Relaxed structures: Hf2PbC

Films of Hf2PbC with (11-20) faces were cut to different thicknesses. Each has the bulk's composition, and bare surfaces. The in-plane lattice was held at the bulk's, and all atoms relaxed.

Hf2PbC (P63/mmc), relaxed in r2SCAN:
{"group": "P6_3/mmc", "cell": {"a": 3.369, "c": 14.605}, "sites": [["C", "2a", 0, 0, 0], ["Hf", "4f", "1/3", "2/3", 0.5818], ["Pb", "2c", "1/3", "2/3", 0.25]]}

Hf2PbC (P63/mmc), relaxed in PBEsol:
{"group": "P6_3/mmc", "cell": {"a": 3.339, "c": 14.554}, "sites": [["C", "2a", 0, 0, 0], ["Hf", "4f", "1/3", "2/3", 0.582], ["Pb", "2c", "1/3", "2/3", 0.25]]}

The (11-20) surface of Hf2PbC (P63/mmc), 5.0 Å film, relaxed in r2SCAN:
24
Lattice="14.6034 0 0 0 5.8349 0 0 0 16.3386" pbc="T T F"
Pb 10.953 0.629 6.504
Hf 1.075 1.073 6.546
Hf 6.227 1.073 6.546
Hf 8.377 4.762 6.546
Hf 13.528 4.762 6.546
Pb 3.651 5.206 6.504
C 0 2.917 6.649
C 7.302 2.917 6.649
C 0 0 8.169
C 7.302 0 8.169
Pb 3.651 2.038 8.169
Hf 8.582 1.973 8.169
Hf 13.323 1.973 8.169
Pb 10.953 3.797 8.169
Hf 1.28 3.862 8.169
Hf 6.022 3.862 8.169
C 0 2.917 9.689
C 7.302 2.917 9.689
Pb 10.953 0.629 9.834
Hf 1.075 1.073 9.792
Hf 6.227 1.073 9.792
Hf 8.377 4.762 9.792
Hf 13.528 4.762 9.792
Pb 3.651 5.206 9.834

The (11-20) surface of Hf2PbC (P63/mmc), 5.0 Å film, relaxed in PBEsol:
24
Lattice="14.5538 0 0 0 5.7827 0 0 0 16.3386" pbc="T T F"
Pb 10.915 0.657 6.523
Pb 3.638 5.126 6.523
Hf 1.088 1.061 6.577
Hf 6.189 1.061 6.577
C 0 2.891 6.648
C 7.277 2.891 6.648
Hf 8.365 4.721 6.577
Hf 13.465 4.721 6.577
C 0 0 8.169
C 7.277 0 8.169
Hf 8.544 1.945 8.169
Hf 13.286 1.945 8.169
Pb 3.638 2.031 8.169
Hf 1.267 3.838 8.169
Hf 6.009 3.838 8.169
Pb 10.915 3.752 8.169
C 0 2.891 9.69
C 7.277 2.891 9.69
Pb 10.915 0.657 9.816
Hf 1.088 1.061 9.762
Hf 6.189 1.061 9.762
Hf 8.365 4.721 9.762
Hf 13.465 4.721 9.762
Pb 3.638 5.126 9.816

The (11-20) surface of Hf2PbC (P63/mmc), 6.7 Å film, relaxed in r2SCAN:
32
Lattice="14.6034 0 0 0 5.8349 0 0 0 18.0079" pbc="T T F"
Pb 10.953 0.71 6.388
Pb 3.651 5.125 6.388
Hf 1.086 1.084 6.525
Hf 6.216 1.084 6.525
Hf 8.388 4.751 6.525
Hf 13.517 4.751 6.525
C 0 2.917 6.68
C 7.302 2.917 6.68
Pb 3.651 2.094 7.796
Pb 10.953 3.741 7.796
C 0 0 8.126
C 7.302 0 8.126
Hf 8.549 1.957 8.202
Hf 13.357 1.957 8.202
Hf 1.247 3.878 8.202
Hf 6.055 3.878 8.202
Hf 1.247 0.96 9.806
Hf 6.055 0.96 9.806
Hf 8.549 4.875 9.806
Hf 13.357 4.875 9.806
C 0 2.917 9.882
C 7.302 2.917 9.882
Pb 10.953 0.824 10.212
Pb 3.651 5.011 10.212
C 0 0 11.328
C 7.302 0 11.328
Hf 8.388 1.833 11.483
Hf 13.517 1.833 11.483
Hf 1.086 4.002 11.483
Hf 6.216 4.002 11.483
Pb 3.651 2.208 11.62
Pb 10.953 3.627 11.62

The (11-20) surface of Hf2PbC (P63/mmc), 6.7 Å film, relaxed in PBEsol:
32
Lattice="14.5538 0 0 0 5.7827 0 0 0 18.0079" pbc="T T F"
Pb 10.915 0.737 6.463
Pb 3.638 5.046 6.463
Hf 1.094 1.071 6.558
Hf 6.183 1.071 6.558
Hf 8.371 4.712 6.558
Hf 13.46 4.712 6.558
C 0 2.891 6.679
C 7.277 2.891 6.679
Pb 3.638 2.065 7.855
Pb 10.915 3.718 7.855
C 0 0 8.138
C 7.277 0 8.138
Hf 8.512 1.935 8.21
Hf 13.319 1.935 8.21
Hf 1.235 3.848 8.21
Hf 6.042 3.848 8.21
Hf 1.235 0.957 9.798
Hf 6.042 0.957 9.798
Hf 8.512 4.826 9.798
Hf 13.319 4.826 9.798
C 0 2.891 9.87
C 7.277 2.891 9.87
Pb 10.915 0.826 10.153
Pb 3.638 4.956 10.153
C 0 0 11.329
C 7.277 0 11.329
Hf 8.371 1.821 11.45
Hf 13.46 1.821 11.45
Hf 1.094 3.962 11.45
Hf 6.183 3.962 11.45
Pb 3.638 2.154 11.545
Pb 10.915 3.628 11.545

The (11-20) surface of Hf2PbC (P63/mmc), 8.3 Å film, relaxed in r2SCAN:
40
Lattice="14.6034 0 0 0 5.8349 0 0 0 19.6772" pbc="T T F"
Pb 10.953 0.745 6.291
Pb 3.651 5.09 6.291
Hf 1.094 1.064 6.545
Hf 6.207 1.064 6.545
Hf 8.396 4.771 6.545
Hf 13.509 4.771 6.545
C 0 2.917 6.661
C 7.302 2.917 6.661
Pb 3.651 1.994 7.922
Pb 10.953 3.841 7.922
C 0 0 8.159
C 7.302 0 8.159
Hf 8.555 1.959 8.156
Hf 13.35 1.959 8.156
Hf 1.253 3.875 8.156
Hf 6.048 3.875 8.156
Pb 10.953 0.825 9.839
Hf 1.189 1.001 9.839
Hf 6.112 1.001 9.839
C 0 2.917 9.839
C 7.302 2.917 9.839
Hf 8.491 4.834 9.839
Hf 13.414 4.834 9.839
Pb 3.651 5.01 9.839
C 0 0 11.518
C 7.302 0 11.518
Hf 8.555 1.959 11.521
Hf 13.35 1.959 11.521
Hf 1.253 3.875 11.521
Hf 6.048 3.875 11.521
Pb 3.651 1.994 11.755
Pb 10.953 3.841 11.755
C 0 2.917 13.016
C 7.302 2.917 13.016
Hf 1.094 1.064 13.132
Hf 6.207 1.064 13.132
Hf 8.396 4.771 13.132
Hf 13.509 4.771 13.132
Pb 10.953 0.745 13.386
Pb 3.651 5.09 13.386

The (11-20) surface of Hf2PbC (P63/mmc), 8.3 Å film, relaxed in PBEsol:
40
Lattice="14.5538 0 0 0 5.7827 0 0 0 19.6772" pbc="T T F"
Pb 10.915 0.765 6.34
Pb 3.638 5.018 6.34
Hf 1.106 1.053 6.588
Hf 6.171 1.053 6.588
Hf 8.383 4.729 6.588
Hf 13.448 4.729 6.588
C 0 2.891 6.674
C 7.277 2.891 6.674
Pb 3.638 1.982 7.959
Pb 10.915 3.801 7.959
C 0 0 8.175
C 7.277 0 8.175
Hf 8.521 1.935 8.172
Hf 13.31 1.935 8.172
Hf 1.244 3.847 8.172
Hf 6.033 3.847 8.172
Pb 10.915 0.847 9.839
Hf 1.192 0.992 9.839
Hf 6.085 0.992 9.839
C 0 2.891 9.839
C 7.277 2.891 9.839
Hf 8.469 4.791 9.839
Hf 13.362 4.791 9.839
Pb 3.638 4.935 9.839
C 0 0 11.502
C 7.277 0 11.502
Hf 8.521 1.935 11.505
Hf 13.31 1.935 11.505
Hf 1.244 3.847 11.505
Hf 6.033 3.847 11.505
Pb 3.638 1.982 11.719
Pb 10.915 3.801 11.719
C 0 2.891 13.003
C 7.277 2.891 13.003
Hf 1.106 1.053 13.089
Hf 6.171 1.053 13.089
Hf 8.383 4.729 13.089
Hf 13.448 4.729 13.089
Pb 10.915 0.765 13.337
Pb 3.638 5.018 13.337
